Relaxed structures: V2TaAsS6

Sheets with different numbers of (001) layers were taken from layered V2TaAsS6, stacked as in the bulk. Indices refer to the conventional cell of the ordered crystal (Cm). Each sheet stands free in vacuum, and its atoms and in-plane lattice relaxed.

A sheet of V2TaAsS6 (Cm), 1 layer, relaxed in PBE+D3(BJ) (GPAW):
10
Lattice="5.73 0.0427 0 -2.7537 4.8539 0 0 0 17.3579" pbc="T T F"
S 2.035 3.255 6.511
S -0.861 4.819 6.511
S -1.006 1.773 6.583
Ta -0.102 0.179 8.013
V 2.705 1.445 7.985
V 0.348 3.316 7.985
S -1.763 3.108 9.498
S 1.143 1.784 9.557
S 0.859 4.831 9.557
As -2.69 4.741 10.73

A sheet of V2TaAsS6 (Cm), 2 layers, relaxed in PBE+D3(BJ) (GPAW):
20
Lattice="5.7135 0.0293 0 -2.7571 4.86 0 0 0 24.0955" pbc="T T F"
S -1.008 1.777 6.534
S 2.014 3.23 6.465
S -0.849 4.818 6.465
Ta -0.095 0.168 7.937
V 2.695 1.435 7.957
V 0.342 3.312 7.957
S -1.774 3.127 9.411
S 1.101 1.739 9.521
S 0.899 4.836 9.521
As -2.664 4.696 10.761
S 1.023 1.509 13.287
S 1.136 4.786 13.287
S -1.872 3.3 13.367
Ta -0.96 1.691 14.797
V 1.834 2.988 14.764
V -0.549 4.848 14.764
S -2.638 4.651 16.245
S 2.733 1.511 16.337
S 0.257 3.319 16.337
As -0.793 1.398 17.527
